Relaxed structures: SnGeO4

Films of SnGeO4 were cut with (001) or (100) faces. Each has the bulk's composition, and bare surfaces. Indices refer to the conventional cell of the ordered crystal (Pmmm). On the tetragonal axes of the simpler crystal in which Ge and Sn aren't told apart, (001) is of the type {110} and (100) is of the type {001}. The in-plane lattice was held at the bulk's, and all atoms relaxed.

SnGeO4 (Pmmm), relaxed in HSE06:
{"group": "Pmmm", "cell": {"a": 3.032, "b": 6.487, "c": 6.532}, "sites": [["Ge", "1f", 0.5, 0.5, 0], ["Ge", "1g", 0, 0.5, 0.5], ["O", "2m", 0, 0.3184, 0], ["O", "2n", 0, 0.2087, 0.5], ["O", "2s", 0.5, 0, 0.1963], ["O", "2t", 0.5, 0.5, 0.3082], ["Sn", "1a", 0, 0, 0], ["Sn", "1d", 0.5, 0, 0.5]]}

The (001) surface of SnGeO4 (Pmmm), 9.8 Å film, relaxed in HSE06:
18
Lattice="3.0318 0 0 0 6.4865 0 0 0 22.072" pbc="T T F"
O 1.516 3.243 6.688
O 0 1.279 7.534
O 0 5.208 7.534
Ge 0 3.243 7.71
Sn 1.516 0 7.756
O 1.516 3.243 9.108
O 1.516 0 9.721
Sn 0 0 11.036
O 0 2.036 11.036
Ge 1.516 3.243 11.036
O 0 4.45 11.036
O 1.516 0 12.351
O 1.516 3.243 12.964
Sn 1.516 0 14.316
Ge 0 3.243 14.362
O 0 1.279 14.538
O 0 5.208 14.538
O 1.516 3.243 15.384

The (001) surface of SnGeO4 (Pmmm), 9.8 Å film, relaxed in PBEsol:
18
Lattice="3.0559 0 0 0 6.5117 0 0 0 22.072" pbc="T T F"
O 1.528 3.256 6.665
O 0 1.289 7.498
O 0 5.223 7.498
Sn 1.528 0 7.736
Ge 0 3.256 7.706
O 1.528 3.256 9.101
O 1.528 0 9.714
Sn 0 0 11.036
O 0 2.045 11.036
Ge 1.528 3.256 11.036
O 0 4.467 11.036
O 1.528 0 12.358
O 1.528 3.256 12.971
Sn 1.528 0 14.336
Ge 0 3.256 14.366
O 0 1.289 14.574
O 0 5.223 14.574
O 1.528 3.256 15.407

The (001) surface of SnGeO4 (Pmmm), 9.8 Å film, relaxed in r2SCAN:
18
Lattice="3.043 0 0 0 6.4916 0 0 0 22.072" pbc="T T F"
O 1.521 3.246 6.677
O 0 1.286 7.53
O 0 5.206 7.53
Sn 1.521 0 7.748
Ge 0 3.246 7.706
O 1.521 3.246 9.108
O 1.521 0 9.718
Sn 0 0 11.036
O 0 2.038 11.036
Ge 1.521 3.246 11.036
O 0 4.454 11.036
O 1.521 0 12.354
O 1.521 3.246 12.965
Sn 1.521 0 14.324
Ge 0 3.246 14.366
O 0 1.286 14.542
O 0 5.206 14.542
O 1.521 3.246 15.395

The (100) surface of SnGeO4 (Pmmm), 7.6 Å film, relaxed in HSE06:
30
Lattice="6.4865 0 0 0 6.532 0 0 0 19.1119" pbc="T T F"
O 0 1.357 6.307
O 0 5.175 6.307
O 3.243 1.73 6.498
Sn 0 3.266 6.531
O 3.243 4.802 6.498
Ge 3.243 0 6.852
Sn 0 0 7.883
O 1.39 3.266 7.998
Ge 3.243 3.266 8.041
O 5.096 3.266 7.998
O 2.011 0 8.177
O 4.476 0 8.177
Ge 3.243 0 9.556
O 0 1.276 9.556
O 3.243 2.028 9.556
Sn 0 3.266 9.556
O 3.243 4.504 9.556
O 0 5.256 9.556
O 2.011 0 10.934
O 4.476 0 10.934
O 1.39 3.266 11.114
Ge 3.243 3.266 11.07
O 5.096 3.266 11.114
Sn 0 0 11.229
Ge 3.243 0 12.26
O 3.243 1.73 12.614
Sn 0 3.266 12.581
O 3.243 4.802 12.614
O 0 1.357 12.805
O 0 5.175 12.805

The (100) surface of SnGeO4 (Pmmm), 7.6 Å film, relaxed in PBEsol:
30
Lattice="6.5117 0 0 0 6.5562 0 0 0 19.1119" pbc="T T F"
O 0 1.349 6.257
O 0 5.207 6.257
O 3.256 1.742 6.448
O 3.256 4.814 6.448
Sn 0 3.278 6.504
Ge 3.256 0 6.822
Sn 0 0 7.866
O 1.391 3.278 7.985
Ge 3.256 3.278 8.029
O 5.121 3.278 7.985
O 2.019 0 8.165
O 4.492 0 8.165
Ge 3.256 0 9.556
O 0 1.277 9.556
O 3.256 2.035 9.556
Sn 0 3.278 9.556
O 3.256 4.522 9.556
O 0 5.28 9.556
O 2.019 0 10.947
O 4.492 0 10.947
O 1.391 3.278 11.127
Ge 3.256 3.278 11.082
O 5.121 3.278 11.127
Sn 0 0 11.245
Ge 3.256 0 12.29
Sn 0 3.278 12.608
O 3.256 1.742 12.664
O 3.256 4.814 12.664
O 0 1.349 12.855
O 0 5.207 12.855

The (100) surface of SnGeO4 (Pmmm), 7.6 Å film, relaxed in r2SCAN:
30
Lattice="6.4916 0 0 0 6.5373 0 0 0 19.1119" pbc="T T F"
O 0 1.35 6.289
O 0 5.188 6.289
O 3.246 1.735 6.477
Sn 0 3.269 6.513
O 3.246 4.802 6.477
Ge 3.246 0 6.838
Sn 0 0 7.877
O 1.391 3.269 7.991
Ge 3.246 3.269 8.037
O 5.1 3.269 7.991
O 2.013 0 8.172
O 4.478 0 8.172
Ge 3.246 0 9.556
O 0 1.277 9.556
O 3.246 2.027 9.556
Sn 0 3.269 9.556
O 3.246 4.51 9.556
O 0 5.261 9.556
O 2.013 0 10.94
O 4.478 0 10.94
O 1.391 3.269 11.121
Ge 3.246 3.269 11.075
O 5.1 3.269 11.121
Sn 0 0 11.235
Ge 3.246 0 12.274
O 3.246 1.735 12.635
Sn 0 3.269 12.599
O 3.246 4.802 12.635
O 0 1.35 12.823
O 0 5.188 12.823
